Crystal record: Ta3V3C2N (P3)

Ta3V3C2N was derived from TaNbN (P31m; itself made from Ta2N by substitution) by replacing 66.7% of the N by C in an ordered pattern, then replacing Nb by V.

How was it computed?
r2SCAN: meta-GGA DFT (VASP), gave the structure
SevenNet-l3i5: machine-learned potential, relaxed for itself

Computing times, on virtual CPUs of a shared server
Method | k-points | One run
r2SCAN (VASP) | 6×6×6 | not given
r2SCAN (GPAW) | 6×6×6 | 6 min on 4 CPUs
SevenNet-l3i5 | n/a | under 1 s on 1 CPU
One run is the wall time to compute the 9-atom cell from scratch, at fixed geometry with those k-points, plus any analysis of its bands, orbitals and charges, which differs between methods.

The density of states is a broadened average over interpolated bands, and can be 20% or more from the value at the Fermi level itself. The formation energy's elemental references include diamond-cubic C.

Where are the atoms?
The crystal is trigonal (P3). Its primitive cell in extended XYZ format, in Å:
9
Lattice="2.594 -4.4929 0 -5.188 0 0 0 0 -4.7162" pbc="T T T"
C 0 -2.995 -2.241
C 0 0 -0.151
N -2.594 -1.498 -2.261
V -0.905 -1.53 -1.175
V -3.467 -2.944 -1.175
V -3.411 -0.019 -1.175
Ta -1.725 -2.985 -3.563
Ta -4.317 -1.507 -3.563
Ta -1.741 -0.001 -3.563

What does the calculation predict?
Property | Method and value
Formation energy (eV/atom) | r2SCAN gives −0.743, SevenNet-l3i5 gives −0.618
Volume per atom (Å³) | r2SCAN gives 12.21, SevenNet-l3i5 gives 12.38
Bulk modulus (GPa) | SevenNet-l3i5 gives 256
Density of states at E_F (states/eV per atom) | r2SCAN gives 0.41

It has no band gap in r2SCAN, and the states at the Fermi level are mainly V d and Ta d.

What is known of its stability?
At 0 K, SevenNet-l3i5 finds no imaginary vibration in a supercell of 72 atoms.